Relaxed structures: WMoO5

Films of WMoO5 with (010) faces were cut to different thicknesses. Each has the bulk's composition, and bare surfaces. Indices refer to the conventional cell of the ordered crystal (Amm2). The in-plane lattice was held at the bulk's, and all atoms relaxed.

The (010) surface of WMoO5 (Amm2), 3.7 Å film, relaxed in PBEsol (VASP):
14
Lattice="3.7857 0 0 0 12.9682 0 0 0 14.864" pbc="T T F"
O 0 0.608 6.163
O 0 5.941 6.29
O 1.893 11.527 6.555
O 1.893 7.892 6.666
Mo 0 11.586 6.974
W 0 7.853 7.084
O 0 9.707 7.27
O 0 3.223 7.594
W 0 1.369 7.78
Mo 0 5.102 7.89
O 1.893 1.408 8.198
O 1.893 5.043 8.309
O 0 12.425 8.574
O 0 7.092 8.701

The (010) surface of WMoO5 (Amm2), 5.6 Å film, relaxed in PBEsol (VASP):
21
Lattice="3.7857 0 0 0 12.9682 0 0 0 16.7279" pbc="T T F"
O 0 9.701 6.209
O 1.893 7.803 6.325
O 1.893 11.621 6.345
W 0 7.878 6.532
Mo 0 11.56 6.547
O 0 5.937 6.725
O 0 0.563 6.758
W 0 1.429 8.364
O 1.893 1.437 8.364
O 0 3.263 8.364
Mo 0 5.095 8.364
O 1.893 5.108 8.364
O 0 8.118 8.364
O 0 11.315 8.364
O 0 0.563 9.97
O 0 5.937 10.003
W 0 7.878 10.196
Mo 0 11.56 10.181
O 1.893 7.803 10.402
O 1.893 11.621 10.383
O 0 9.701 10.518

The (010) surface of WMoO5 (Amm2), 7.5 Å film, relaxed in PBEsol (VASP):
28
Lattice="3.7857 0 0 0 12.9682 0 0 0 18.5919" pbc="T T F"
O 1.893 7.839 6.144
O 1.893 11.593 6.273
O 0 0.737 6.481
O 0 5.83 6.56
W 0 7.822 6.607
Mo 0 11.554 6.652
O 0 9.684 6.759
O 0 3.22 8.023
W 0 1.37 8.148
Mo 0 5.094 8.236
O 1.893 5.101 8.337
O 1.893 1.365 8.378
O 0 7.366 8.401
O 0 12.202 8.431
O 0 0.882 10.191
O 0 5.718 10.161
O 1.893 7.849 10.214
O 1.893 11.585 10.255
W 0 7.854 10.444
Mo 0 11.578 10.356
O 0 9.704 10.569
O 0 3.2 11.833
Mo 0 5.07 11.939
W 0 1.338 11.985
O 0 12.314 12.031
O 0 7.221 12.111
O 1.893 5.109 12.319
O 1.893 1.355 12.448

The (010) surface of WMoO5 (Amm2), 9.3 Å film, relaxed in PBEsol (VASP):
35
Lattice="3.7857 0 0 0 12.9682 0 0 0 20.4559" pbc="T T F"
O 1.893 7.768 6.065
O 1.893 11.656 6.12
O 0 9.692 6.404
W 0 7.82 6.452
Mo 0 11.602 6.489
O 0 5.849 6.635
O 0 0.685 6.696
O 0 3.248 8.221
Mo 0 5.134 8.338
O 0 7.682 8.281
O 0 11.694 8.289
W 0 1.418 8.352
O 1.893 5.157 8.398
O 1.893 1.367 8.469
O 0 0.761 10.228
O 0 5.768 10.228
O 1.893 7.795 10.228
W 0 7.882 10.228
O 0 9.705 10.228
Mo 0 11.577 10.228
O 1.893 11.636 10.228
O 1.893 1.367 11.987
W 0 1.418 12.103
Mo 0 5.134 12.118
O 1.893 5.157 12.058
O 0 3.248 12.235
O 0 7.682 12.175
O 0 11.694 12.167
O 0 0.685 13.76
O 0 5.849 13.82
W 0 7.82 14.004
Mo 0 11.602 13.967
O 0 9.692 14.052
O 1.893 11.656 14.335
O 1.893 7.768 14.391
